Relaxed structures: Ge2PtSe2Te2

Sheets with different numbers of (001) layers were taken from layered Ge2PtSe2Te2, stacked as in the bulk. Indices refer to the conventional cell of the ordered crystal (C2/m). Each sheet stands free in vacuum, and its atoms and in-plane lattice relaxed.

Ge2PtSe2Te2 (C2/m), relaxed in HSE06+D3 (VASP):
{"group": "C2/m", "cell": {"a": 11.319, "b": 3.803, "c": 9.248, "beta": 115.64}, "sites": [["Ge", "4i", 0.2375, 0, 0.1864], ["Pt", "2a", 0, 0, 0], ["Se", "4i", 0.1889, 0, 0.6302], ["Te", "4i", 0.0297, 0.5, 0.8194]]}

Ge2PtSe2Te2 (C2/m), relaxed in rVV10 (our DFT code):
{"group": "C2/m", "cell": {"a": 11.694, "b": 3.937, "c": 9.038, "beta": 117.43}, "sites": [["Ge", "4i", 0.2432, 0, 0.193], ["Pt", "2a", 0, 0, 0], ["Se", "4i", 0.1834, 0, 0.6105], ["Te", "4i", 0.0211, 0.5, 0.806]]}

Ge2PtSe2Te2 (C2/m), relaxed in r2SCAN+D3(BJ) (our DFT code):
{"group": "C2/m", "cell": {"a": 11.435, "b": 3.821, "c": 9.053, "beta": 116.64}, "sites": [["Ge", "4i", 0.2394, 0, 0.1899], ["Pt", "2a", 0, 0, 0], ["Se", "4i", 0.1874, 0, 0.6201], ["Te", "4i", 0.0273, 0.5, 0.8129]]}

Ge2PtSe2Te2 (C2/m), relaxed in LDA (VASP) (doubtful: it relaxed to a cell whose proportions differ from the given one's by over 8%):
{"group": "C2/m", "cell": {"a": 11.326, "b": 3.863, "c": 8.486, "beta": 116.87}, "sites": [["Ge", "4i", 0.2432, 0, 0.1874], ["Pt", "2a", 0, 0, 0], ["Se", "4i", 0.1877, 0, 0.6083], ["Te", "4i", 0.015, 0.5, 0.7964]]}

A sheet of Ge2PtSe2Te2 (C2/m), 1 layer, relaxed in HSE06+D3 (VASP):
7
Lattice="3.7891 0 0 -1.8946 5.6388 0 0 0 19.2494" pbc="T T F"
Se 1.895 2.027 6.499
Ge 0 1.919 8.039
Te 0 4.571 8.119
Pt 0 0 9.625
Te 1.895 1.067 11.131
Ge 1.895 3.72 11.211
Se 0 3.611 12.75

A sheet of Ge2PtSe2Te2 (C2/m), 1 layer, relaxed in rVV10 (our DFT code):
7
Lattice="3.8942 0 0 -1.9471 5.8024 0 0 0 19.2494" pbc="T T F"
Se 1.947 2.073 6.443
Ge 0 1.99 8.026
Te 0 4.723 8.067
Pt 0 0 9.625
Te 1.947 1.08 11.182
Ge 1.947 3.812 11.223
Se 0 3.73 12.806

A sheet of Ge2PtSe2Te2 (C2/m), 1 layer, relaxed in r2SCAN+D3(BJ) (our DFT code):
7
Lattice="3.8025 0 0 -1.9013 5.6922 0 0 0 19.2494" pbc="T T F"
Se 1.901 2.025 6.499
Ge 0 1.932 8.045
Te 0 4.602 8.114
Pt 0 0 9.625
Te 1.901 1.09 11.135
Ge 1.901 3.76 11.205
Se 0 3.667 12.75

A sheet of Ge2PtSe2Te2 (C2/m), 2 layers, relaxed in HSE06+D3 (VASP):
14
Lattice="3.7953 0 0 -1.8976 5.6474 0 0 0 27.2711" pbc="T T F"
Se 1.898 2.048 6.333
Ge 0 1.939 7.87
Te 0 4.594 7.944
Pt 0 0.011 9.449
Te 1.898 1.073 10.955
Ge 1.898 3.727 11.013
Se 0 3.629 12.545
Se 0 0.393 14.726
Ge 1.898 0.296 16.258
Te 1.898 2.95 16.316
Pt 0 4.011 17.822
Te 1.898 5.075 19.327
Ge 0 2.083 19.401
Se 1.898 1.974 20.938

A sheet of Ge2PtSe2Te2 (C2/m), 2 layers, relaxed in rVV10 (our DFT code):
14
Lattice="3.9133 0 0 -1.9566 5.8215 0 0 0 27.2711" pbc="T T F"
Se 1.957 2.085 6.416
Ge 0 1.993 7.992
Te 0 4.734 8.028
Pt 1.957 5.809 9.582
Te 1.957 1.053 11.141
Ge 1.957 3.793 11.149
Se 0 3.75 12.732
Se 0 0.396 14.539
Ge 1.957 0.354 16.123
Te 1.957 3.094 16.13
Pt 0 4.159 17.689
Te 1.957 5.234 19.243
Ge 0 2.153 19.279
Se 1.957 2.062 20.855

A sheet of Ge2PtSe2Te2 (C2/m), 2 layers, relaxed in r2SCAN+D3(BJ) (our DFT code):
14
Lattice="3.8125 0 0 -1.9063 5.7044 0 0 0 27.2711" pbc="T T F"
Se 1.906 2.03 6.457
Ge 0 1.934 7.999
Te 0 4.609 8.062
Pt 1.906 5.695 9.572
Te 1.906 1.071 11.085
Ge 1.906 3.745 11.122
Se 0 3.675 12.661
Se 0 0.387 14.61
Ge 1.906 0.318 16.149
Te 1.906 2.992 16.186
Pt 0 4.072 17.699
Te 1.906 5.159 19.209
Ge 0 2.129 19.272
Se 1.906 2.033 20.814

A sheet of Ge2PtSe2Te2 (C2/m), 3 layers, relaxed in HSE06+D3 (VASP):
21
Lattice="3.797 0 0 -1.8985 5.6513 0 0 0 35.2928" pbc="T T F"
Se 1.899 2.038 6.184
Ge 0 1.933 7.722
Te 0 4.589 7.792
Pt 0 0.002 9.297
Te 1.899 1.063 10.804
Ge 1.899 3.718 10.857
Se 0 3.625 12.39
Se 0 0.405 14.555
Ge 1.899 0.313 16.088
Te 1.899 2.968 16.138
Pt 0 4.025 17.646
Ge 0 2.086 19.205
Te 1.899 5.082 19.155
Se 1.899 1.993 20.738
Se 0 4.425 22.903
Ge 1.899 4.332 24.436
Te 0 1.336 24.489
Pt 1.899 2.397 25.995
Te 0 3.461 27.5
Ge 1.899 0.466 27.571
Se 0 0.36 29.108

A sheet of Ge2PtSe2Te2 (C2/m), 3 layers, relaxed in rVV10 (our DFT code):
21
Lattice="3.9269 0 0 -1.9634 5.8283 0 0 0 35.2928" pbc="T T F"
Se 1.963 2.11 6.423
Ge 0 2.008 7.992
Te 0 4.751 8.035
Pt 0 0.003 9.581
Te 1.963 1.072 11.132
Ge 1.963 3.815 11.148
Se 0 3.758 12.726
Se 0 0.407 14.507
Ge 1.963 0.348 16.085
Te 1.963 3.092 16.089
Pt 0 4.151 17.646
Ge 0 2.126 19.208
Te 1.963 5.211 19.204
Se 1.963 2.067 20.786
Se 0 4.545 22.567
Ge 1.963 4.487 24.145
Te 0 1.402 24.161
Pt 1.963 2.471 25.712
Ge 1.963 0.466 27.301
Te 0 3.551 27.258
Se 0 0.364 28.87

A sheet of Ge2PtSe2Te2 (C2/m), 3 layers, relaxed in r2SCAN+D3(BJ) (our DFT code):
21
Lattice="3.8168 0 0 -1.9084 5.7092 0 0 0 35.2928" pbc="T T F"
Se 1.908 2.026 6.443
Ge 0 1.929 7.983
Te 0 4.606 8.045
Pt 1.908 5.692 9.552
Te 1.908 1.063 11.063
Ge 1.908 3.738 11.098
Se 0 3.671 12.636
Se 0 0.385 14.568
Ge 1.908 0.319 16.106
Te 1.908 2.994 16.131
Pt 0 4.066 17.646
Ge 0 2.105 19.187
Te 1.908 5.139 19.162
Se 1.908 2.038 20.725
Se 0 4.461 22.657
Te 0 1.36 24.23
Ge 1.908 4.394 24.195
Pt 1.908 2.44 25.74
Te 0 3.527 27.248
Ge 1.908 0.494 27.309
Se 0 0.397 28.85
